Relaxed structures: AlB2N3

In AlB2N3, every Al atom was replaced by Sc, In or Sb. Each began in the structure of AlB2N3, and the atoms and the lattice relaxed within its symmetry.

AlB2N3 (C2/m), unstable to distortion according to a learned potential, relaxed in rev-vdW-DF2 (VASP):
{"group": "C2/m", "cell": {"a": 13.727, "b": 2.663, "c": 7.768, "beta": 121.53}, "sites": [["Al", "4i", 0.1012, 0.5, 0.4436], ["B", "4i", 0.0794, 0, 0.8993], ["B", "4i", 0.2218, 0.5, 0.208], ["N", "4i", 0.0146, 0, 0.304], ["N", "4i", 0.1274, 0.5, 0.0019], ["N", "4i", 0.2336, 0.5, 0.6884]]}

ScB2N3 (C2/m), relaxed in rev-vdW-DF2 (VASP):
{"group": "C2/m", "cell": {"a": 12.011, "b": 2.605, "c": 7.728, "beta": 117.88}, "sites": [["B", "4i", 0.1131, 0, 0.882], ["B", "4i", 0.1626, 0.5, 0.1915], ["N", "4i", 0.0685, 0, 0.6744], ["N", "4i", 0.1301, 0.5, 0.9865], ["N", "4i", 0.1768, 0, 0.2976], ["Sc", "4i", 0.104, 0.5, 0.4739]]}

ScB2N3 (C2/m), held on the lattice of AlB2N3, relaxed in rev-vdW-DF2 (VASP):
{"group": "C2/m", "cell": {"a": 13.727, "b": 2.663, "c": 7.768, "beta": 121.53}, "sites": [["B", "4i", 0.1209, 0, 0.8883], ["B", "4i", 0.1403, 0.5, 0.1874], ["N", "4i", 0.0798, 0, 0.6756], ["N", "4i", 0.1324, 0.5, 0.9919], ["N", "4i", 0.1408, 0, 0.2833], ["Sc", "4i", 0.0794, 0.5, 0.4469]]}
